Orthorhombic Ta5Nb3N8 from first principles

This crystal was built from NbN (P63/mmc) by replacing 62.5% of the Nb by Ta in an ordered pattern.

Method
Our DFT code relaxed the cell in r2SCAN, with our DFT code's soft PAW datasets, plane waves to 500 eV, Gaussian smearing of 0.1 eV. A copy was also relaxed with the hybrid HSE06 (our DFT code) and the machine-learned potential PET-OMat-S.

Computing times, on virtual CPUs of a shared AMD EPYC server
Method | k-points | One run
r2SCAN (our DFT code) | 6×6×6 | 1.9 min on 1 CPU
r2SCAN (VASP) | 6×6×6 | not given
OFR2 (VASP) | 6×6×6 | not given
r2SCAN+D3(BJ)+SOC (our DFT code) | 6×6×6 | 2.9 min on 2 CPUs
HSE06 (our DFT code) | 6×6×6 | 72 s on 8 CPUs
HSE12s (our DFT code) | 6×6×6 | 85 s on 8 CPUs
PET-OMat-S | n/a | under 1 s on 1 CPU
One run is the wall time to compute the 16-atom cell from scratch, at fixed geometry with those k-points, plus any analysis of its bands, orbitals and charges, which differs between methods.

HSE06 tends to make a metal's bands too wide and its moments too large, so a GGA is often nearer to measurement. The density of states is a broadened average over interpolated bands, and can be 20% or more from the value at the Fermi level itself.

Properties
Formation energy (eV/atom): r2SCAN gives −1.273, HSE06 gives −1.230, PET-OMat-S gives −1.096
Volume per atom (Å³): r2SCAN gives 10.62, HSE06 gives 10.48, PET-OMat-S gives 10.81
Bulk modulus (GPa): PET-OMat-S gives 341
Density of states within 0.4 eV of E_F (states/eV per atom): r2SCAN gives 0.16, HSE06 gives 0.12

It has no band gap in r2SCAN, and the states at the Fermi level are mainly Ta d and Nb d. It has none in HSE06 or HSE12s either.

Stability
At 0 K, PBEsol in our DFT code finds no imaginary vibration at the zone centre. Its r2SCAN energy of mixing from NbN and TaN in the P63/mmc structure is −4 meV/atom.

Structure
data_Ta5Nb3N8
_symmetry_space_group_name_H-M 'Amm2'
_symmetry_Int_Tables_number 38
_cell_length_a 5.611
_cell_length_b 5.913
_cell_length_c 10.242
_cell_angle_alpha 90
_cell_angle_beta 90
_cell_angle_gamma 90
loop_
_atom_site_label
_atom_site_fract_x
_atom_site_fract_y
_atom_site_fract_z
N1 0.2492 0.2479 0.2493
N2 0.2491 0 0.0013
N3 0.2509 0 0.5
Nb1 0.5 0 0.8328
Ta1 0.5 0.2501 0.0841
Nb2 0.5 0 0.3327
Ta2 0 0.2491 0.4162
Ta3 0 0 0.1673
Nb3 0 0 0.6666